Crystal record: Sc3Ni4Ge4 (Immm)

The starting structure is Materials Project mp-22490.

Method
VASP relaxed the atoms and the lattice in PBE, with PBE PAW potentials (Sc_sv, Ni_pv, Ge_d), a 520 eV cutoff, Gaussian smearing of 0.1 eV and 7×7×7 k-points along the computed cell's own vectors. The spins are collinear and spin–orbit coupling is left out, so no moment has an orbital part. An atom's moment is the part within a sphere round it, so the atoms' moments needn't add up to the cell's.

Computing times, on virtual CPUs of a shared Intel Xeon server
Method | k-points | Work | Runs | Total CPU time
PBE (VASP) | 7×7×7 | 1 cell of 11 atoms, relaxed | 6 | 8.9 h
A total includes any relaxation, mostly from another method's geometry, and further runs for band edges, spin states, other properties or references, whose cells and meshes can differ.

The PBE formation energy is against the pure elements, each relaxed by the same method, and has no fitted corrections. In a test on known compounds, such values lay typically 0.05 eV per atom from measured enthalpies, and over 0.18 in one case of ten. It doesn't show whether the crystal is stable against other compounds.

Structure
The crystal is orthorhombic, Immm (No. 71), with a = 3.913 Å, b = 6.623 Å, c = 12.925 Å. These and the sites are of the conventional cell, and the computed one has 11 atoms.

Element | Site | Position | Spin moment in PBE (μB)
Sc | 4j | 0, 1/2, 0.1263 | 0.00
Sc | 2a | 0, 0, 0 | 0.00
Ni | 8l | 0, 0.3033, 0.3223 | 0.00
Ge | 4i | 0, 0, 0.2187 | 0.00
Ge | 4h | 0, 0.1960, 1/2 | 0.00

Results
Property | Method and value
Net spin moment of the 11-atom cell | PBE gives 0.00 μB
Formation energy | PBE gives −0.736 eV/atom
Volume | PBE gives 15.23 Å³ per atom

In PBE the state given has no atom with a moment of 0.1 μB or more, and no gap or one of under 0.1 eV. Its spins started with sizes of 1.5 μB on Ni. The crystal was first relaxed from a start with parallel spins, and two other patterns of signs were then tried at that geometry. Both ended with much the same moments as the first. An order that wasn't tried may lie lower. The relaxation kept the symmetry of the atoms and their starting spins. Any distortions of under 0.02 Å were then averaged out.